Relaxed structures: Hf3TiC4

One point defect at a time was put into Hf3TiC4: Hf-on-Ti antisite; Hf vacancy (site 1 of 2). The perfect cell has 32 atoms. Its lattice was held, and the atoms relaxed.

Hf3TiC4 (Cmmm), relaxed in PBE (VASP):
{"group": "Cmmm", "cell": {"a": 6.471, "b": 9.152, "c": 3.242}, "sites": [["C", "4h", 0.2427, 0, 0.5], ["C", "4i", 0, 0.2464, 0], ["Hf", "2b", 0, 0.5, 0], ["Hf", "4f", 0.25, 0.25, 0.5], ["Ti", "2a", 0, 0, 0]]}

A neutral Hf-on-Ti antisite in Hf3TiC4 (Cmmm), 32-atom cell, relaxed in PBE (VASP):
{"group": "Fmmm", "cell": {"a": 6.483, "b": 12.942, "c": 18.305}, "sites": [["C", "8i", 0, 0, 0.1255], ["C", "8i", 0, 0, 0.3766], ["C", "16k", 0.25, 0.1287, 0.25], ["C", "16m", 0, 0.25, 0.1272], ["C", "16o", 0.2457, 0.1233, 0.5], ["Hf", "4a", 0, 0, 0], ["Hf", "8h", 0, 0.2497, 0.5], ["Hf", "8i", 0, 0, 0.2503], ["Hf", "32p", 0.2492, 0.1255, 0.3743], ["Ti", "4b", 0, 0, 0.5], ["Ti", "8c", 0, 0.25, 0.25]]}

A neutral Hf vacancy (site 1 of 2) in Hf3TiC4 (Cmmm), 32-atom cell, relaxed in PBE (VASP):
{"group": "C2/m", "cell": {"a": 12.942, "b": 6.483, "c": 11.209, "beta": 125.26}, "sites": [["C", "4i", 0.1253, 0, 0.2509], ["C", "4i", 0.1284, 0.5, 0.7482], ["C", "4i", 0.13, 0.5, 0.2506], ["C", "4i", 0.1342, 0, 0.7554], ["C", "8j", 0.1261, 0.25, 0.0023], ["C", "8j", 0.1319, 0.26, 0.5063], ["Hf", "2a", 0, 0, 0], ["Hf", "2b", 0, 0.5, 0], ["Hf", "2d", 0, 0.5, 0.5], ["Hf", "4i", 0.2445, 0, 0.5009], ["Hf", "4i", 0.2491, 0.5, 0.9985], ["Hf", "8j", 0.0009, 0.2467, 0.7465], ["Ti", "8j", 0.2493, 0.2457, 0.7483]]}
